Relaxed structures: Ga4Al4N7As

In Ga4Al4N7As, one Al atom in 8 (site 1 of 4) was replaced by B, Si or Zn. All runs used one cell of 32 atoms, in which the atoms and the lattice relaxed.

Ga4Al4N7As (Cm), relaxed in r2SCAN:
{"group": "Cm", "cell": {"a": 21.963, "b": 3.241, "c": 5.643, "beta": 104.85}, "sites": [["Al", "2a", 0.006, 0, 0.3041], ["Al", "2a", 0.0125, 0.5, 0.8872], ["Al", "2a", 0.2462, 0, 0.5844], ["Al", "2a", 0.3544, 0.5, 0.5262], ["As", "2a", 0.4636, 0.5, 0.6304], ["Ga", "2a", 0.1252, 0, 0.7884], ["Ga", "2a", 0.1305, 0.5, 0.2983], ["Ga", "2a", 0.2483, 0.5, 0.0709], ["Ga", "2a", 0.3756, 0, 0.0402], ["N", "2a", 0.097, 0, 0.4215], ["N", "2a", 0.1003, 0.5, 0.94], ["N", "2a", 0.2177, 0, 0.8758], ["N", "2a", 0.2228, 0.5, 0.3939], ["N", "2a", 0.3345, 0, 0.6716], ["N", "2a", 0.3413, 0.5, 0.1733], ["N", "2a", 0.4743, 0, 0.1437]]}

Ga4Al4N7As (Cm), relaxed in PBEsol:
{"group": "Cm", "cell": {"a": 22.032, "b": 3.226, "c": 5.659, "beta": 104.82}, "sites": [["Al", "2a", 0.1469, 0, 0.819], ["Al", "2a", 0.254, 0.5, 0.0931], ["Al", "2a", 0.4867, 0, 0.8632], ["Al", "2a", 0.4936, 0.5, 0.2897], ["As", "2a", 0.0372, 0, 0.7012], ["Ga", "2a", 0.1245, 0.5, 0.2902], ["Ga", "2a", 0.2517, 0, 0.5742], ["Ga", "2a", 0.3692, 0, 0.0366], ["Ga", "2a", 0.3747, 0.5, 0.5371], ["N", "2a", 0.0263, 0.5, 0.1948], ["N", "2a", 0.1589, 0, 0.4916], ["N", "2a", 0.1656, 0.5, 0.0054], ["N", "2a", 0.277, 0, 0.947], ["N", "2a", 0.2825, 0.5, 0.4408], ["N", "2a", 0.3993, 0, 0.7388], ["N", "2a", 0.4029, 0.5, 0.2274]]}

Ga4Al4N7As (Cm), relaxed in r2SCAN+SOC:
{"group": "Cm", "cell": {"a": 21.96, "b": 3.242, "c": 5.643, "beta": 104.85}, "sites": [["Al", "2a", 0.006, 0, 0.3041], ["Al", "2a", 0.0125, 0.5, 0.8871], ["Al", "2a", 0.2462, 0, 0.5844], ["Al", "2a", 0.3544, 0.5, 0.5262], ["As", "2a", 0.4636, 0.5, 0.6304], ["Ga", "2a", 0.1251, 0, 0.7885], ["Ga", "2a", 0.1304, 0.5, 0.2983], ["Ga", "2a", 0.2483, 0.5, 0.0709], ["Ga", "2a", 0.3756, 0, 0.0403], ["N", "2a", 0.097, 0, 0.4214], ["N", "2a", 0.1003, 0.5, 0.94], ["N", "2a", 0.2177, 0, 0.8758], ["N", "2a", 0.2228, 0.5, 0.3939], ["N", "2a", 0.3345, 0, 0.6717], ["N", "2a", 0.3413, 0.5, 0.1733], ["N", "2a", 0.4743, 0, 0.1437]]}

Ga4Al4N7As (Cm), relaxed in HSE06:
{"group": "Cm", "cell": {"a": 21.884, "b": 3.251, "c": 5.629, "beta": 104.84}, "sites": [["Al", "2a", 0.0059, 0, 0.3045], ["Al", "2a", 0.0122, 0.5, 0.886], ["Al", "2a", 0.2462, 0, 0.5844], ["Al", "2a", 0.3542, 0.5, 0.5261], ["As", "2a", 0.4637, 0.5, 0.6321], ["Ga", "2a", 0.1247, 0, 0.7883], ["Ga", "2a", 0.1304, 0.5, 0.2982], ["Ga", "2a", 0.2483, 0.5, 0.0701], ["Ga", "2a", 0.3759, 0, 0.0405], ["N", "2a", 0.0972, 0, 0.4211], ["N", "2a", 0.1004, 0.5, 0.9398], ["N", "2a", 0.2176, 0, 0.8761], ["N", "2a", 0.223, 0.5, 0.3938], ["N", "2a", 0.3346, 0, 0.672], ["N", "2a", 0.3414, 0.5, 0.1725], ["N", "2a", 0.4743, 0, 0.1446]]}

B substituting for Al (site 1 of 4) in Ga4Al4N7As (Cm), 1 in 8, relaxed in r2SCAN:
32
Lattice="0.0536 6.5287 -0.0452 1.5062 3.3149 -5.443 -10.8174 -1.7241 0.1167" pbc="T T T"
N -4.411 6.342 -5.309
N -4.539 2.986 -4.917
Al -9.241 3.177 -4.59
Al -9.207 6.58 -4.609
Al -2.215 3.316 -4.524
Al -1.906 6.574 -4.445
N -7.426 6.528 -3.957
N -7.498 3.192 -3.909
As 0.12 3.363 -3.9
As 0.358 6.613 -3.91
Ga -4.587 3.235 -3.027
Ga -4.515 6.488 -2.972
Ga -7.302 4.861 -2.886
Ga -7.269 1.596 -2.764
N -2.622 6.529 -2.654
N -2.683 3.278 -2.627
N -5.421 4.886 -2.371
N -5.406 1.637 -2.081
Ga -2.229 1.648 -1.575
Al -10.255 1.533 -1.531
Al -10.194 4.801 -1.544
Ga -2.192 4.881 -1.543
N -8.307 4.795 -1.17
N -8.377 1.498 -1.135
N -0.255 1.63 -1.09
N -0.202 4.914 -1.105
B -5.093 1.995 -0.642
Al -5.329 4.775 -0.489
Ga -7.862 3.129 -0.176
Ga -7.857 -0.109 -0.076
N -3.742 1.69 -0.089
N -3.532 4.854 -0.044

B substituting for Al (site 1 of 4) in Ga4Al4N7As (Cm), 1 in 8, relaxed in PBEsol (doubtful: this method may have relaxed the cell to another structure than the given one):
32
Lattice="0.0033 6.3953 -0.0008 1.4606 3.199 -5.4159 -10.9029 -1.6046 0.0379" pbc="T T T"
N -4.543 3.34 -5.179
N -4.556 6.238 -5.191
Al -9.32 3.173 -4.642
Al -9.343 6.418 -4.63
Al -2.145 3.213 -4.461
Al -2.102 6.38 -4.45
N -7.576 3.17 -3.962
N -7.592 6.415 -3.962
As 0.186 6.385 -3.851
As 0.134 3.221 -3.85
Ga -4.648 3.197 -3.038
Ga -4.641 6.388 -3.045
Ga -7.39 4.794 -2.886
Ga -7.343 1.594 -2.804
N -2.745 3.199 -2.63
N -2.737 6.39 -2.635
N -5.519 4.796 -2.379
N -5.498 1.596 -2.113
Al -10.365 1.593 -1.565
Ga -2.316 1.595 -1.552
Al -10.324 4.792 -1.563
Ga -2.269 4.797 -1.534
N -8.488 1.589 -1.201
N -8.417 4.793 -1.19
N -0.298 1.591 -1.07
N -0.277 4.806 -1.061
B -5.305 1.608 -0.495
Al -5.403 4.786 -0.511
Ga -7.928 0.027 -0.171
Ga -7.942 3.157 -0.172
N -3.801 1.604 -0.078
N -3.608 4.79 -0.028

B substituting for Al (site 1 of 4) in Ga4Al4N7As (Cm), 1 in 8, relaxed in HSE06:
32
Lattice="0.0558 6.5384 -0.0478 1.5046 3.3225 -5.4352 -10.7913 -1.7304 0.1192" pbc="T T T"
N -4.395 6.35 -5.301
N -4.52 2.988 -4.908
Al -9.217 3.181 -4.58
Al -9.183 6.598 -4.601
Al -2.222 3.318 -4.521
Al -1.901 6.582 -4.441
N -7.474 3.195 -3.9
As 0.115 3.377 -3.899
N -7.401 6.538 -3.949
As 0.367 6.632 -3.913
Ga -4.574 3.24 -3.019
Ga -4.502 6.497 -2.954
Ga -7.289 4.867 -2.884
Ga -7.255 1.597 -2.76
N -2.674 3.282 -2.62
N -2.613 6.538 -2.649
N -5.407 4.893 -2.37
N -5.392 1.637 -2.079
Ga -2.219 1.651 -1.572
Al -10.23 1.53 -1.527
Al -10.166 4.805 -1.543
Ga -2.18 4.887 -1.542
N -8.28 4.799 -1.165
N -8.352 1.497 -1.129
N -0.252 1.631 -1.09
N -0.197 4.923 -1.107
B -5.08 2 -0.643
Al -5.316 4.775 -0.489
Ga -7.844 3.131 -0.176
Ga -7.837 -0.113 -0.076
N -3.733 1.692 -0.093
N -3.52 4.856 -0.047

Si substituting for Al (site 1 of 4) in Ga4Al4N7As (Cm), 1 in 8, relaxed in r2SCAN:
32
Lattice="0.0003 6.498 -0.0001 1.462 3.2492 -5.4572 -11.0128 -1.625 0.0142" pbc="T T T"
N -2.306 4.874 -5.445
N -2.205 8.12 -5.443
N -4.707 3.344 -5.248
N -4.71 6.403 -5.247
Al -9.462 3.243 -4.694
Al -9.473 6.505 -4.685
Al -2.022 3.235 -4.431
Al -2.01 6.511 -4.429
N -7.696 3.24 -4.024
N -7.702 6.506 -4.021
As 0.221 3.259 -3.861
As 0.24 6.491 -3.858
Ga -4.681 3.26 -3.099
Ga -4.679 6.486 -3.101
Ga -7.483 1.624 -2.911
Ga -7.462 4.873 -2.936
N -2.777 3.249 -2.654
N -2.774 6.497 -2.656
N -5.562 4.874 -2.403
N -5.575 1.624 -2.271
Al -10.475 1.628 -1.595
Ga -2.283 1.623 -1.591
Al -10.446 4.87 -1.592
Ga -2.291 4.874 -1.545
N -8.58 1.624 -1.25
N -8.528 4.873 -1.241
N -0.269 1.62 -1.07
N -0.261 4.879 -1.061
Si -5.453 1.625 -0.479
Al -5.449 4.872 -0.515
Ga -8.113 0.015 -0.225
Ga -8.116 3.233 -0.223

Si substituting for Al (site 1 of 4) in Ga4Al4N7As (Cm), 1 in 8, relaxed in PBEsol:
32
Lattice="0.0007 6.503 -0.0003 1.4564 3.2519 -5.4517 -11.0022 -1.627 0.0053" pbc="T T T"
N -4.697 3.346 -5.24
N -4.701 6.408 -5.239
Al -9.451 3.245 -4.699
Al -9.462 6.512 -4.689
Al -2.031 3.236 -4.437
Al -2.016 6.516 -4.433
N -7.684 3.242 -4.021
N -7.69 6.511 -4.018
As 0.211 3.264 -3.855
As 0.234 6.498 -3.852
Ga -4.678 3.262 -3.101
Ga -4.675 6.491 -3.103
Ga -7.483 1.625 -2.914
Ga -7.462 4.877 -2.94
N -2.776 3.251 -2.652
N -2.771 6.5 -2.653
N -5.561 4.877 -2.412
N -5.572 1.625 -2.283
Al -10.473 1.628 -1.593
Ga -2.282 1.624 -1.591
Al -10.443 4.874 -1.59
Ga -2.284 4.877 -1.547
N -8.57 1.623 -1.249
N -8.518 4.877 -1.24
N -0.294 1.621 -1.076
N -0.281 4.884 -1.066
Si -5.446 1.626 -0.489
Al -5.445 4.874 -0.521
Ga -8.099 0.014 -0.226
Ga -8.104 3.235 -0.224
N -3.751 1.626 -0.008
N -3.653 4.874 -0.002

Si substituting for Al (site 1 of 4) in Ga4Al4N7As (Cm), 1 in 8, relaxed in HSE06:
32
Lattice="0.0004 6.4981 -0.0002 1.4589 3.2493 -5.4526 -10.9898 -1.6252 0.014" pbc="T T T"
N -2.196 8.12 -5.446
N -4.692 3.347 -5.24
N -4.695 6.399 -5.239
Al -9.438 3.242 -4.692
Al -9.447 6.506 -4.682
Al -2.027 3.234 -4.432
Al -2.013 6.512 -4.429
N -7.675 3.24 -4.017
N -7.68 6.506 -4.014
As 0.219 3.259 -3.856
As 0.241 6.492 -3.854
Ga -4.672 3.258 -3.096
Ga -4.669 6.488 -3.098
Ga -7.473 1.624 -2.909
Ga -7.45 4.873 -2.933
N -2.772 3.248 -2.652
N -2.768 6.497 -2.652
N -5.549 4.874 -2.402
N -5.563 1.624 -2.272
Al -10.457 1.627 -1.587
Ga -2.28 1.623 -1.594
Al -10.425 4.871 -1.584
Ga -2.283 4.874 -1.547
N -8.56 1.623 -1.246
N -8.506 4.874 -1.236
N -0.283 1.62 -1.07
N -0.268 4.88 -1.06
Si -5.442 1.625 -0.483
Al -5.438 4.871 -0.515
Ga -8.094 0.015 -0.223
Ga -8.099 3.233 -0.222
N -3.755 1.625 0.001

Zn substituting for Al (site 1 of 4) in Ga4Al4N7As (Cm), 1 in 8, relaxed in r2SCAN:
32
Lattice="0.0004 6.3745 -0.0001 1.4658 3.1875 -5.5161 -11.0687 -1.5944 0.0068" pbc="T T T"
N -4.771 3.112 -5.156
N -4.761 6.449 -5.155
Al -9.495 3.192 -4.767
Al -9.472 6.369 -4.779
Al -2.102 3.199 -4.538
Al -2.112 6.363 -4.54
N -7.785 3.195 -4.081
N -7.77 6.365 -4.084
As 0.173 3.168 -3.845
As 0.162 6.395 -3.846
Ga -4.754 3.172 -3.18
Ga -4.755 6.39 -3.178
Ga -7.477 1.594 -2.952
Ga -7.485 4.779 -2.942
N -2.8 3.189 -2.728
N -2.802 6.372 -2.727
N -5.621 1.594 -2.512
N -5.612 4.78 -2.405
Al -10.456 1.59 -1.587
Ga -2.373 1.594 -1.601
Al -10.462 4.783 -1.588
Ga -2.386 4.781 -1.617
N -8.571 1.594 -1.254
N -8.581 4.778 -1.258
N -0.255 1.595 -1.054
N -0.265 4.78 -1.062
Zn -5.485 1.591 -0.533
Al -5.502 4.783 -0.494
Ga -8.081 -0.001 -0.177
Ga -8.069 3.186 -0.179
N -3.525 1.593 -0.012
N -3.658 4.782 -0.04

Zn substituting for Al (site 1 of 4) in Ga4Al4N7As (Cm), 1 in 8, relaxed in PBEsol:
32
Lattice="0.0004 6.3724 -0.0002 1.4629 3.1864 -5.5158 -11.0549 -1.5939 0.0046" pbc="T T T"
N -4.752 3.117 -5.148
N -4.74 6.441 -5.147
Al -9.487 3.191 -4.769
Al -9.461 6.366 -4.782
Al -2.136 6.361 -4.551
Al -2.124 3.198 -4.548
N -7.771 3.194 -4.081
N -7.754 6.363 -4.083
As 0.155 3.165 -3.849
As 0.143 6.394 -3.849
Ga -4.744 3.171 -3.17
Ga -4.746 6.388 -3.168
Ga -7.473 1.593 -2.952
Ga -7.481 4.778 -2.944
N -2.794 3.188 -2.726
N -2.796 6.37 -2.725
N -5.618 1.594 -2.505
N -5.608 4.779 -2.409
Al -10.444 1.59 -1.59
Ga -2.352 1.593 -1.604
Al -10.449 4.781 -1.591
Ga -2.366 4.779 -1.616
N -8.563 4.776 -1.253
N -8.557 1.594 -1.25
N -0.271 1.594 -1.061
N -0.281 4.778 -1.07
Zn -5.472 1.59 -0.536
Al -5.494 4.781 -0.501
Ga -8.064 0.001 -0.172
Ga -8.051 3.183 -0.175
N -3.648 4.781 -0.054
N -3.517 1.592 -0.026

Zn substituting for Al (site 1 of 4) in Ga4Al4N7As (Cm), 1 in 8, relaxed in r2SCAN+SOC:
32
Lattice="0.0004 6.375 -0.0001 1.4657 3.1877 -5.5157 -11.0677 -1.5944 0.0068" pbc="T T T"
N -4.77 3.113 -5.155
N -4.76 6.45 -5.154
Al -9.495 3.192 -4.767
Al -9.472 6.369 -4.778
Al -2.102 3.199 -4.538
Al -2.111 6.364 -4.54
N -7.784 3.196 -4.081
N -7.77 6.365 -4.084
As 0.173 3.169 -3.845
As 0.162 6.395 -3.846
Ga -4.753 3.172 -3.179
Ga -4.754 6.39 -3.178
Ga -7.476 1.594 -2.952
Ga -7.484 4.78 -2.942
N -2.8 3.19 -2.728
N -2.801 6.373 -2.727
N -5.621 1.594 -2.512
N -5.612 4.781 -2.405
Al -10.455 1.59 -1.587
Ga -2.372 1.594 -1.601
Al -10.462 4.783 -1.588
Ga -2.386 4.781 -1.617
N -8.57 1.594 -1.253
N -8.58 4.779 -1.258
N -0.256 1.595 -1.054
N -0.266 4.78 -1.062
Zn -5.484 1.591 -0.533
Al -5.501 4.783 -0.494
Ga -8.08 -0.001 -0.177
Ga -8.069 3.186 -0.179
N -3.524 1.593 -0.012
N -3.658 4.783 -0.04

Zn substituting for Al (site 1 of 4) in Ga4Al4N7As (Cm), 1 in 8, relaxed in HSE06:
32
Lattice="0.0004 6.3712 -0.0001 1.4647 3.1858 -5.5162 -11.0549 -1.5936 0.0083" pbc="T T T"
N -4.762 3.109 -5.153
N -4.752 6.448 -5.152
Al -9.481 3.19 -4.766
Al -9.455 6.365 -4.78
Al -2.109 3.197 -4.539
Al -2.119 6.36 -4.542
N -7.774 3.194 -4.08
N -7.758 6.361 -4.083
As 0.169 3.165 -3.844
As 0.158 6.393 -3.844
Ga -4.747 3.169 -3.178
Ga -4.748 6.387 -3.177
Ga -7.471 1.593 -2.953
Ga -7.478 4.777 -2.941
N -2.795 3.187 -2.727
N -2.796 6.369 -2.725
N -5.616 1.594 -2.516
N -5.606 4.778 -2.405
Al -10.439 1.589 -1.582
Ga -2.364 1.593 -1.602
Al -10.447 4.78 -1.584
Ga -2.38 4.778 -1.618
N -8.557 1.593 -1.25
N -8.567 4.776 -1.255
N -0.257 1.594 -1.053
N -0.267 4.777 -1.062
Zn -5.477 1.59 -0.536
Al -5.495 4.78 -0.494
Ga -8.071 -0.002 -0.175
Ga -8.059 3.185 -0.177
N -3.515 1.592 -0.011
N -3.652 4.78 -0.043
